Relaxed structures from a DFT study of Ga on Zr's site in ZrO2 (P21/c)

They can include metastable forms, forms that only their symmetry keeps from distorting, and reference structures, such as a clean host or a free molecule. Many lattices were held, and may come from another functional.

A supercell with the defect (1 Ga, 48 O and 23 Zr atoms, charge -1), relaxed in r2SCAN:
72
Lattice="6.0116 -5.229 -5.2649 6.0116 5.229 -5.2649 9.4467 0 5.2437" pbc="T T T"
Ga 13.044 0.146 -8.88
O 11.429 1.257 -8.106
O 11.841 -1.373 -7.754
O 13.698 0.842 -7.082
O 8.542 0.907 -7.087
Zr 10.278 -0.235 -6.809
Zr 15.42 -0.228 -6.797
Zr 7.326 -2.873 -6.369
Zr 7.352 2.419 -6.366
O 9.049 -1.74 -6.056
O 14.231 -1.749 -6.073
O 9.075 3.499 -6.073
O 10.93 1.265 -5.431
O 16.072 1.273 -5.389
O 16.569 -1.267 -5.155
O 6.241 -1.219 -5.152
O 11.378 -1.288 -5.142
O 6.263 4.138 -5.068
O 8 -3.565 -4.451
O 8.103 1.735 -4.455
O 13.25 1.724 -4.473
Zr 9.742 -2.442 -4.168
Zr 14.991 -2.396 -4.175
Zr 14.966 2.843 -4.164
Zr 9.825 2.854 -4.164
Zr 12.053 0.207 -3.765
Zr 6.906 0.233 -3.745
Zr 17.214 0.232 -3.746
O 13.786 -0.887 -3.455
O 8.619 -0.89 -3.445
O 18.92 -0.901 -3.437
O 8.646 4.33 -3.431
O 10.473 -3.894 -2.763
O 5.344 1.336 -2.757
O 10.495 1.339 -2.783
O 15.645 1.348 -2.765
O 5.827 -1.379 -2.525
O 10.952 -1.351 -2.526
O 16.108 -1.348 -2.529
O 10.985 3.88 -2.524
O 12.833 0.901 -1.858
O 12.795 -4.348 -1.842
O 2.539 0.877 -1.84
O 7.669 0.873 -1.82
Zr 4.256 -0.235 -1.542
Zr 9.4 -0.221 -1.539
Zr 14.547 -0.215 -1.538
Zr 6.505 -2.875 -1.155
Zr 11.633 -2.827 -1.117
Zr 6.479 2.393 -1.101
Zr 11.669 2.401 -1.118
O 8.218 -1.748 -0.829
O 13.312 -1.674 -0.818
O 13.4 3.518 -0.817
O 15.072 -3.783 -0.328
O 10.093 1.277 -0.16
O 4.903 1.263 -0.123
O 15.222 1.329 -0.143
O 5.397 -1.274 0.105
O 10.529 -1.268 0.114
O 12.395 -3.501 0.793
O 7.248 1.729 0.812
O 12.433 1.738 0.779
Zr 14.172 -2.451 1.067
Zr 14.17 2.897 1.092
Zr 6.049 0.219 1.513
Zr 11.256 0.219 1.49
O 7.778 -0.875 1.808
O 12.951 -0.908 1.805
O 9.672 1.325 2.438
O 10.114 -1.342 2.753
Zr 8.558 -0.167 3.738

A supercell with the defect (1 Ga, 96 O and 47 Zr atoms, charge -1), relaxed in r2SCAN:
144
Lattice="-4.2939 10.4579 -5.2507 -4.2939 -10.4579 -5.2507 -6.8705 0 10.5227" pbc="T T T"
Ga -7.569 0.136 -8.85
O -9.176 1.265 -8.071
O -8.751 -1.369 -7.743
O -6.925 -4.346 -7.064
O -6.915 0.837 -7.039
Zr -10.312 -0.218 -6.799
Zr -8.086 2.361 -6.393
Zr -8.107 -2.833 -6.349
O -6.368 3.474 -6.077
O -6.368 -1.758 -6.046
O -4.682 -9.033 -5.539
O -4.538 -3.953 -5.362
O -9.677 1.279 -5.396
O -4.53 1.275 -5.363
O -4.526 6.536 -5.367
O -9.202 -1.264 -5.126
O -7.358 -3.486 -4.411
O -7.363 1.747 -4.43
O -7.345 6.988 -4.419
Zr -5.583 -7.68 -4.16
Zr -10.776 -2.402 -4.147
Zr -5.623 -2.399 -4.136
Zr -5.631 2.835 -4.148
Zr -5.58 8.116 -4.138
Zr -8.521 -5.025 -3.715
Zr -3.398 -5.013 -3.728
Zr -8.538 0.221 -3.726
Zr -3.389 0.221 -3.723
Zr -8.535 5.462 -3.727
Zr -3.39 5.459 -3.725
O -6.802 -6.116 -3.43
O -11.958 -0.887 -3.432
O -6.807 -0.867 -3.435
O -6.81 4.361 -3.443
O -10.113 -3.889 -2.73
O -4.957 -3.892 -2.731
O -10.114 1.344 -2.744
O -4.981 1.347 -2.741
O -4.966 6.572 -2.739
O -4.482 -6.605 -2.51
O -9.631 -1.351 -2.5
O -4.481 -1.349 -2.499
O -9.639 3.883 -2.495
O -4.488 3.886 -2.509
O -7.786 -4.365 -1.789
O -2.637 -4.364 -1.796
O -12.931 0.868 -1.817
O -7.798 0.866 -1.793
O -2.669 0.864 -1.809
O -7.79 6.097 -1.798
Zr -6.046 -5.458 -1.523
Zr -11.21 -0.224 -1.514
Zr -6.058 -0.218 -1.514
Zr -6.055 5.014 -1.519
Zr -8.974 -2.84 -1.089
Zr -3.794 -2.828 -1.081
Zr -8.983 2.397 -1.086
Zr -3.82 2.403 -1.094
Zr -8.967 7.621 -1.088
O -7.244 -6.962 -0.801
O -12.38 -1.746 -0.8
O -7.237 -1.75 -0.808
O -2.05 -1.74 -0.812
O -7.249 3.487 -0.81
O -2.131 3.532 -0.808
O -7.231 8.715 -0.815
O -10.544 -3.966 -0.101
O -5.384 -3.952 -0.107
O -10.555 1.259 -0.103
O -5.404 1.272 -0.108
O -10.548 6.486 -0.099
O -5.386 6.496 -0.11
O -10.065 -6.5 0.127
O -4.909 -6.49 0.119
O -10.058 -1.273 0.131
O -4.91 -1.265 0.124
O -10.094 3.938 0.139
O -4.927 3.961 0.124
O -8.203 -8.726 0.81
O -13.373 -3.48 0.837
O -8.218 -3.493 0.839
O -13.467 1.659 0.845
O -8.224 1.742 0.832
O -3.076 1.746 0.821
O -8.22 6.962 0.828
Zr -6.475 -7.618 1.101
Zr -11.651 -2.379 1.132
Zr -6.483 -2.401 1.114
Zr -11.729 2.777 1.122
Zr -6.492 2.836 1.111
Zr -9.408 -5.017 1.544
Zr -9.406 0.217 1.536
Zr -4.246 0.225 1.53
Zr -9.424 5.435 1.535
O -7.678 -6.119 1.835
O -7.667 -0.87 1.817
O -2.525 -0.879 1.818
O -12.837 4.346 1.838
O -7.68 4.358 1.82
O -12.818 -0.889 1.851
O -10.973 -3.884 2.531
O -5.826 -3.888 2.524
O -10.977 1.334 2.529
O -5.821 1.343 2.516
O -10.984 6.573 2.528
O -10.509 -6.586 2.757
O -10.484 -1.35 2.763
O -5.343 -1.347 2.755
O -10.511 3.876 2.761
O -5.349 3.881 2.75
O -10.494 9.112 2.772
O -3.472 0.886 3.435
O -8.654 -4.373 3.471
O -8.65 0.871 3.46
O -8.661 6.112 3.46
Zr -6.918 -0.224 3.739
Zr -6.921 5.017 3.738
Zr -12.073 -5.456 3.755
Zr -6.927 -5.472 3.758
Zr -12.064 -0.23 3.756
Zr -12.063 5.017 3.752
Zr -9.863 -8.111 4.176
Zr -9.832 -2.84 4.17
Zr -9.835 2.398 4.162
Zr -4.671 2.391 4.151
Zr -9.826 7.65 4.176
O -8.096 -1.751 4.448
O -8.1 3.488 4.443
O -8.127 -6.991 4.478
O -6.243 1.267 5.129
O -10.926 -6.474 5.386
O -10.915 -1.272 5.396
O -5.774 -1.276 5.383
O -10.927 3.979 5.387
O -10.906 9.348 5.454
O -9.08 -3.489 6.096
O -9.08 1.75 6.088
Zr -7.351 -2.388 6.383
Zr -7.343 2.835 6.365
Zr -5.095 0.217 6.774
O -8.525 -0.862 7.074
O -8.531 4.359 7.074
O -6.661 1.327 7.727
Zr -7.762 -0.176 9.022

A supercell with the defect (1 Ga, 48 O and 23 Zr atoms, charge -1), relaxed in HSE06:
72
Lattice="5.9601 -5.2327 -5.182 5.9601 5.2327 -5.182 9.4124 0 5.2144" pbc="T T T"
Ga 12.946 0.145 -8.733
O 11.336 1.261 -7.955
O 11.745 -1.388 -7.63
O 13.577 0.807 -6.911
O 8.45 0.872 -6.946
Zr 10.202 -0.232 -6.697
Zr 15.31 -0.228 -6.663
Zr 7.265 -2.874 -6.264
Zr 7.289 2.421 -6.26
O 8.999 -1.774 -5.976
O 14.156 -1.791 -5.979
O 9.026 3.465 -5.996
O 10.852 1.259 -5.316
O 15.965 1.266 -5.258
O 11.3 -1.286 -5.05
O 6.19 -1.224 -5.077
O 16.46 -1.267 -5.045
O 6.214 4.129 -4.999
O 7.933 -3.543 -4.346
O 8.022 1.765 -4.345
O 13.139 1.762 -4.342
Zr 9.682 -2.446 -4.087
Zr 14.894 -2.405 -4.075
Zr 9.757 2.85 -4.082
Zr 14.87 2.839 -4.064
Zr 6.857 0.224 -3.673
Zr 11.977 0.203 -3.675
Zr 17.108 0.226 -3.638
O 8.582 -0.865 -3.399
O 13.724 -0.853 -3.397
O 18.824 -0.873 -3.359
O 8.607 4.36 -3.383
O 10.408 -3.895 -2.683
O 5.307 1.335 -2.695
O 10.427 1.342 -2.702
O 15.549 1.352 -2.666
O 5.786 -1.388 -2.482
O 10.885 -1.359 -2.467
O 16.011 -1.356 -2.451
O 10.916 3.875 -2.464
O 2.5 0.846 -1.784
O 12.732 0.862 -1.761
O 12.699 -4.39 -1.745
O 7.599 0.835 -1.742
Zr 4.227 -0.233 -1.509
Zr 9.344 -0.222 -1.489
Zr 14.462 -0.216 -1.471
Zr 6.465 -2.877 -1.114
Zr 11.566 -2.831 -1.06
Zr 6.441 2.395 -1.063
Zr 11.601 2.403 -1.062
O 8.193 -1.785 -0.816
O 13.259 -1.715 -0.791
O 13.347 3.482 -0.789
O 14.994 -3.802 -0.252
O 4.878 1.258 -0.095
O 10.036 1.269 -0.111
O 15.138 1.315 -0.078
O 5.368 -1.272 0.115
O 10.474 -1.267 0.14
O 12.346 1.768 0.839
O 12.308 -3.472 0.856
O 7.188 1.763 0.859
Zr 14.094 -2.456 1.103
Zr 14.093 2.887 1.127
Zr 6.024 0.212 1.521
Zr 11.197 0.213 1.515
O 12.907 -0.874 1.802
O 7.767 -0.843 1.786
O 9.627 1.329 2.456
O 10.07 -1.35 2.746
Zr 8.525 -0.169 3.724

A supercell with the defect (1 Ga, 48 O and 23 Zr atoms, charge -1), relaxed in PBEsol:
72
Lattice="5.9911 -5.2155 -5.237 5.9911 5.2155 -5.237 9.3928 0 5.191" pbc="T T T"
Ga 12.996 0.147 -8.84
O 11.375 1.258 -8.046
O 11.806 -1.373 -7.728
O 13.638 0.819 -7.027
O 8.503 0.883 -7.029
Zr 10.245 -0.24 -6.777
Zr 15.367 -0.235 -6.77
Zr 7.296 -2.873 -6.332
Zr 7.317 2.405 -6.326
O 14.185 -1.77 -6.073
O 9.049 3.468 -6.061
O 9.024 -1.755 -6.044
O 10.878 1.257 -5.395
O 15.995 1.264 -5.363
O 16.508 -1.265 -5.152
O 11.34 -1.285 -5.132
O 6.231 -1.224 -5.133
O 6.25 4.109 -5.058
O 7.97 -3.538 -4.414
O 8.061 1.747 -4.415
O 13.184 1.74 -4.44
Zr 9.712 -2.431 -4.154
Zr 14.932 -2.388 -4.171
Zr 9.792 2.847 -4.152
Zr 14.908 2.839 -4.159
Zr 11.998 0.209 -3.754
Zr 6.873 0.234 -3.725
Zr 17.133 0.235 -3.741
O 8.594 -0.869 -3.451
O 13.738 -0.865 -3.473
O 18.843 -0.884 -3.461
O 8.628 4.336 -3.438
O 10.443 1.336 -2.766
O 15.565 1.346 -2.757
O 10.423 -3.884 -2.747
O 5.315 1.334 -2.734
O 5.813 -1.378 -2.523
O 10.912 -1.354 -2.536
O 16.044 -1.349 -2.545
O 10.946 3.864 -2.531
O 12.728 -4.363 -1.827
O 7.625 0.847 -1.798
O 2.522 0.854 -1.813
O 12.763 0.87 -1.844
Zr 14.487 -0.225 -1.552
Zr 4.244 -0.242 -1.538
Zr 9.364 -0.229 -1.544
Zr 6.47 -2.875 -1.151
Zr 11.574 -2.83 -1.124
Zr 6.445 2.379 -1.101
Zr 11.609 2.384 -1.127
O 8.191 -1.765 -0.853
O 13.264 -1.7 -0.854
O 13.349 3.481 -0.854
O 15.003 -3.795 -0.327
O 10.036 1.267 -0.162
O 15.14 1.31 -0.154
O 4.874 1.255 -0.119
O 5.381 -1.272 0.086
O 10.489 -1.266 0.086
O 12.325 -3.474 0.788
O 7.202 1.744 0.816
O 12.362 1.748 0.772
Zr 14.108 -2.441 1.037
Zr 14.102 2.886 1.061
Zr 6.012 0.221 1.496
Zr 11.193 0.22 1.465
O 7.75 -0.854 1.763
O 12.898 -0.887 1.752
O 9.613 1.322 2.419
O 10.071 -1.343 2.704
Zr 8.516 -0.177 3.695
